Relaxed structures: TiHf2TaSe8

In TiHf2TaSe8, a fraction x of the Hf atoms was replaced by Zr. Every composition used one cell of 12 atoms with 2 of these sites, and the atoms and the lattice relaxed.

TiHf2TaSe8 (P2/m), relaxed in rVV10 (our DFT code):
{"group": "P2/m", "cell": {"a": 6.383, "b": 3.684, "c": 12.376, "beta": 90.07}, "sites": [["Hf", "1c", 0, 0, 0.5], ["Hf", "1h", 0.5, 0.5, 0.5], ["Se", "2m", 0.3321, 0, 0.8729], ["Se", "2m", 0.3329, 0, 0.3678], ["Se", "2n", 0.1655, 0.5, 0.1245], ["Se", "2n", 0.1669, 0.5, 0.6321], ["Ta", "1e", 0.5, 0.5, 0], ["Ti", "1a", 0, 0, 0]]}

TiHf2TaSe8 (P2/m), relaxed in vdW-DF2 (VASP):
{"group": "P2/m", "cell": {"a": 6.56, "b": 3.786, "c": 12.886, "beta": 90.06}, "sites": [["Hf", "1c", 0, 0, 0.5], ["Hf", "1h", 0.5, 0.5, 0.5], ["Se", "2m", 0.333, 0, 0.3743], ["Se", "2m", 0.3331, 0, 0.8783], ["Se", "2n", 0.1664, 0.5, 0.119], ["Se", "2n", 0.1669, 0.5, 0.6257], ["Ta", "1e", 0.5, 0.5, 0], ["Ti", "1a", 0, 0, 0]]}

TiHf2TaSe8 (P2/m), relaxed in r2SCAN+D3(BJ)+SOC (our DFT code):
{"group": "P2/m", "cell": {"a": 6.301, "b": 3.637, "c": 12.345, "beta": 90.06}, "sites": [["Hf", "1c", 0, 0, 0.5], ["Hf", "1h", 0.5, 0.5, 0.5], ["Se", "2m", 0.3324, 0, 0.8751], ["Se", "2m", 0.333, 0, 0.37], ["Se", "2n", 0.1659, 0.5, 0.1225], ["Se", "2n", 0.1669, 0.5, 0.6299], ["Ta", "1e", 0.5, 0.5, 0], ["Ti", "1a", 0, 0, 0]]}

TiHf2TaSe8 (P2/m), relaxed in HSE06+D3(BJ) (our DFT code):
{"group": "P2/m", "cell": {"a": 6.195, "b": 3.575, "c": 11.863, "beta": 90.11}, "sites": [["Hf", "1c", 0, 0, 0.5], ["Hf", "1h", 0.5, 0.5, 0.5], ["Se", "2m", 0.3304, 0, 0.8692], ["Se", "2m", 0.3327, 0, 0.363], ["Se", "2n", 0.1642, 0.5, 0.1281], ["Se", "2n", 0.1671, 0.5, 0.6368], ["Ta", "1e", 0.5, 0.5, 0], ["Ti", "1a", 0, 0, 0]]}

TiHf2TaSe8 (P2/m), relaxed in LDA (SIESTA):
{"group": "P2/m", "cell": {"a": 6.181, "b": 3.571, "c": 11.873, "beta": 90.03}, "sites": [["Hf", "1c", 0, 0, 0.5], ["Hf", "1h", 0.5, 0.5, 0.5], ["Se", "2m", 0.3319, 0, 0.132], ["Se", "2m", 0.3333, 0, 0.6367], ["Se", "2n", 0.1653, 0.5, 0.8706], ["Se", "2n", 0.1665, 0.5, 0.3635], ["Ta", "1e", 0.5, 0.5, 0], ["Ti", "1a", 0, 0, 0]]}

TiHfZrTaSe8 (P2/m), relaxed in rVV10 (our DFT code):
{"group": "P2/m", "cell": {"a": 6.393, "b": 3.69, "c": 12.362, "beta": 90.06}, "sites": [["Hf", "1h", 0.5, 0.5, 0.5], ["Se", "2m", 0.3321, 0, 0.8729], ["Se", "2m", 0.335, 0, 0.3671], ["Se", "2n", 0.1655, 0.5, 0.1244], ["Se", "2n", 0.1691, 0.5, 0.6333], ["Ta", "1e", 0.5, 0.5, 0], ["Ti", "1a", 0, 0, 0], ["Zr", "1c", 0, 0, 0.5]]}

TiHfZrTaSe8 (P2/m), relaxed in vdW-DF2 (VASP):
{"group": "P2/m", "cell": {"a": 6.574, "b": 3.793, "c": 12.871, "beta": 90.06}, "sites": [["Hf", "1h", 0.5, 0.5, 0.5], ["Se", "2m", 0.3332, 0, 0.8785], ["Se", "2m", 0.3353, 0, 0.3736], ["Se", "2n", 0.1665, 0.5, 0.1189], ["Se", "2n", 0.1693, 0.5, 0.6269], ["Ta", "1e", 0.5, 0.5, 0], ["Ti", "1a", 0, 0, 0], ["Zr", "1c", 0, 0, 0.5]]}

TiHfZrTaSe8 (P2/m), relaxed in r2SCAN+D3(BJ)+SOC (our DFT code):
{"group": "P2/m", "cell": {"a": 6.315, "b": 3.645, "c": 12.323, "beta": 90.05}, "sites": [["Hf", "1h", 0.5, 0.5, 0.5], ["Se", "2m", 0.3325, 0, 0.8751], ["Se", "2m", 0.3355, 0, 0.3693], ["Se", "2n", 0.1659, 0.5, 0.1224], ["Se", "2n", 0.1695, 0.5, 0.6314], ["Ta", "1e", 0.5, 0.5, 0], ["Ti", "1a", 0, 0, 0], ["Zr", "1c", 0, 0, 0.5]]}

TiHfZrTaSe8 (P2/m), relaxed in HSE06+D3(BJ) (our DFT code):
{"group": "P2/m", "cell": {"a": 6.199, "b": 3.576, "c": 11.842, "beta": 90.02}, "sites": [["Hf", "1h", 0.5, 0.5, 0.5], ["Se", "2m", 0.3307, 0, 0.869], ["Se", "2m", 0.3345, 0, 0.3623], ["Se", "2n", 0.164, 0.5, 0.1283], ["Se", "2n", 0.1685, 0.5, 0.638], ["Ta", "1e", 0.5, 0.5, 0], ["Ti", "1a", 0, 0, 0], ["Zr", "1c", 0, 0, 0.5]]}

TiHfZrTaSe8 (P2/m), relaxed in LDA (SIESTA):
{"group": "P2/m", "cell": {"a": 6.197, "b": 3.579, "c": 11.867, "beta": 90.05}, "sites": [["Hf", "1h", 0.5, 0.5, 0.5], ["Se", "2m", 0.3321, 0, 0.1317], ["Se", "2m", 0.3361, 0, 0.6374], ["Se", "2n", 0.1654, 0.5, 0.8708], ["Se", "2n", 0.1693, 0.5, 0.3618], ["Ta", "1e", 0.5, 0.5, 0], ["Ti", "1a", 0, 0, 0], ["Zr", "1c", 0, 0, 0.5]]}

TiZr2TaSe8 (P2/m), relaxed in rVV10 (our DFT code):
{"group": "P2/m", "cell": {"a": 6.403, "b": 3.695, "c": 12.347, "beta": 90.05}, "sites": [["Se", "2m", 0.3323, 0, 0.8729], ["Se", "2m", 0.3329, 0, 0.3658], ["Se", "2n", 0.1656, 0.5, 0.1244], ["Se", "2n", 0.1669, 0.5, 0.634], ["Ta", "1e", 0.5, 0.5, 0], ["Ti", "1a", 0, 0, 0], ["Zr", "1c", 0, 0, 0.5], ["Zr", "1h", 0.5, 0.5, 0.5]]}

TiZr2TaSe8 (P2/m), relaxed in vdW-DF2 (VASP):
{"group": "P2/m", "cell": {"a": 6.587, "b": 3.801, "c": 12.858, "beta": 90.03}, "sites": [["Se", "2m", 0.3331, 0, 0.3723], ["Se", "2m", 0.3335, 0, 0.8785], ["Se", "2n", 0.1665, 0.5, 0.1187], ["Se", "2n", 0.1668, 0.5, 0.6276], ["Ta", "1e", 0.5, 0.5, 0], ["Ti", "1a", 0, 0, 0], ["Zr", "1c", 0, 0, 0.5], ["Zr", "1h", 0.5, 0.5, 0.5]]}

TiZr2TaSe8 (P2/m), relaxed in r2SCAN+D3(BJ)+SOC (our DFT code):
{"group": "P2/m", "cell": {"a": 6.329, "b": 3.653, "c": 12.299, "beta": 90.05}, "sites": [["Se", "2m", 0.3327, 0, 0.8751], ["Se", "2m", 0.333, 0, 0.3677], ["Se", "2n", 0.166, 0.5, 0.1223], ["Se", "2n", 0.1669, 0.5, 0.6322], ["Ta", "1e", 0.5, 0.5, 0], ["Ti", "1a", 0, 0, 0], ["Zr", "1c", 0, 0, 0.5], ["Zr", "1h", 0.5, 0.5, 0.5]]}

TiZr2TaSe8 (P2/m), relaxed in HSE06+D3(BJ) (our DFT code):
{"group": "P2/m", "cell": {"a": 6.204, "b": 3.579, "c": 11.825, "beta": 90.03}, "sites": [["Se", "2m", 0.3308, 0, 0.8689], ["Se", "2m", 0.3329, 0, 0.3612], ["Se", "2n", 0.1641, 0.5, 0.1283], ["Se", "2n", 0.167, 0.5, 0.6386], ["Ta", "1e", 0.5, 0.5, 0], ["Ti", "1a", 0, 0, 0], ["Zr", "1c", 0, 0, 0.5], ["Zr", "1h", 0.5, 0.5, 0.5]]}

TiZr2TaSe8 (P2/m), relaxed in LDA (SIESTA):
{"group": "P2/m", "cell": {"a": 6.208, "b": 3.587, "c": 11.869, "beta": 90.04}, "sites": [["Se", "2m", 0.3322, 0, 0.1315], ["Se", "2m", 0.3334, 0, 0.6392], ["Se", "2n", 0.1655, 0.5, 0.8711], ["Se", "2n", 0.1664, 0.5, 0.361], ["Ta", "1e", 0.5, 0.5, 0], ["Ti", "1a", 0, 0, 0], ["Zr", "1c", 0, 0, 0.5], ["Zr", "1h", 0.5, 0.5, 0.5]]}
